In2BPSb2 (P3m1)

This crystal was derived from In2GaAsSb2 (P3m1; itself made from InSb by substitution) by replacing As by P, then replacing Ga by B.

Structure relaxed by PBE in our DFT code. Relaxed separately: the machine-learned potential PET-OMAD-S and PBEsol+D3(BJ) (VASP).

Computing times, on virtual CPUs of a shared Intel Xeon (Granite Rapids) server
Method | k-points | One run
PBE (our DFT code) | 9×9×3 | 41 s on 1 CPU
PBEsol+D3(BJ) (VASP) | 9×9×3 | not given
r2SCAN (GPAW) | 9×9×3 | not given
HSEsol (VASP) | 5×5×2 | not given
PET-OMAD-S | n/a | under 1 s on 1 CPU
One run is the wall time to compute the 6-atom cell from scratch, at fixed geometry with those k-points, plus any analysis of its bands, orbitals and charges, which differs between methods.

The formation energy's elemental references include orthorhombic P. The hardness isn't simulated, but is estimated as 0.151 times the shear modulus, by Teter's empirical rule. In tests on known covalent crystals, that was typically within 20% of the measured hardness, and at times 50% off. It leaves out the hardening of real samples by alloying, dopants and other defects.

{"space_group": "P3m1 (No. 156)", "abc_angstrom": [4.186, 4.186, 10.605], "angles": [90, 90, 120], "sites": [["B", "1a", 0, 0, 0.9972], ["P", "1c", 0.6667, 0.3333, 0.4183], ["In", "1c", 0.6667, 0.3333, 0.6584], ["In", "1b", 0.3333, 0.6667, 0.3327], ["Sb", "1a", 0, 0, 0.782], ["Sb", "1b", 0.3333, 0.6667, 0.0614]]}

At 0 K, PBE finds no imaginary vibration at the zone centre. In PBE it is unstable against its elements.

Property | Method and value
Formation energy (eV/atom) | PBE gives 0.216, PET-OMAD-S gives 0.217, PBEsol+D3(BJ) gives 0.283
Volume per atom (Å³) | PBE gives 26.82, PET-OMAD-S gives 25.49, PBEsol+D3(BJ) gives 24.86
Bulk modulus (GPa) | PBE gives 53, PET-OMAD-S gives 59
Vickers hardness estimate (GPa) | PBE gives 3.7, PET-OMAD-S gives 3.8

It has no band gap in PBE.